Trigonal Sn3C9Si4 from first principles

Sn3C9Si4 was modelled from Sn3Ge9Si4 (P3m1; itself made from Ge by substitution) by replacing Ge by C.

How was it computed?
VASP relaxed the cell in PBEsol, with PBE PAW potentials (C, Si, Sn_d), a 520 eV cutoff, Gaussian smearing of 0.1 eV. A copy was also relaxed with the machine-learned potential PET-OMat-S.

Computing times, on virtual CPUs of a shared server
Method | k-points | One run
PBEsol (VASP) | 11×11×2 | 2.4 min on 6 CPUs
PET-OMat-S | n/a | under 1 s on 1 CPU
One run is the wall time to compute the 16-atom cell from scratch, at fixed geometry with those k-points, plus any analysis of its bands, orbitals and charges, which differs between methods.

An atom moved by 1.6 Å as the cell relaxed, so its bonds may not be those that it was built with. The cell's proportions changed by 49% as it relaxed. A machine-learned potential finds that this structure, once disturbed, distorts and gains at least 483 meV per atom. The density of states is a broadened average over interpolated bands, and can be 20% or more from the value at the Fermi level itself. The formation energy's elemental references include diamond-cubic C.

Where are the atoms?
data_Sn3C9Si4
_symmetry_space_group_name_H-M 'P3m1'
_symmetry_Int_Tables_number 156
_cell_length_a 2.8
_cell_length_b 2.8
_cell_length_c 27.417
_cell_angle_alpha 90
_cell_angle_beta 90
_cell_angle_gamma 120
loop_
_atom_site_label
_atom_site_fract_x
_atom_site_fract_y
_atom_site_fract_z
Si1 0 0 0.1987
Si2 0 0 0.4766
Si3 0 0 0.711
Si4 0.3333 0.6667 0.638
C1 0 0 0.2681
C2 0.3333 0.6667 0.1686
C3 0.6667 0.3333 0.2838
C4 0.3333 0.6667 0.1181
C5 0 0 0.9575
C6 0 0 0.5492
C7 0.6667 0.3333 0.8868
C8 0.6667 0.3333 0.9401
C9 0.3333 0.6667 0.5653
Sn1 0 0 0.0452
Sn2 0.6667 0.3333 0.3704
Sn3 0 0 0.8226

What is known of its stability?
At 0 K, PET-OMat-S finds a vibration that is very soft or unstable. In PBEsol it is unstable against its elements.

What does the calculation predict?
Formation energy (eV/atom): PBEsol gives 0.996, PET-OMat-S gives 1.023
Volume per atom (Å³): PBEsol gives 11.63, PET-OMat-S gives 12.01
Density of states within 0.4 eV of E_F (states/eV per atom): PBEsol gives 0.26

It has no band gap in PBEsol.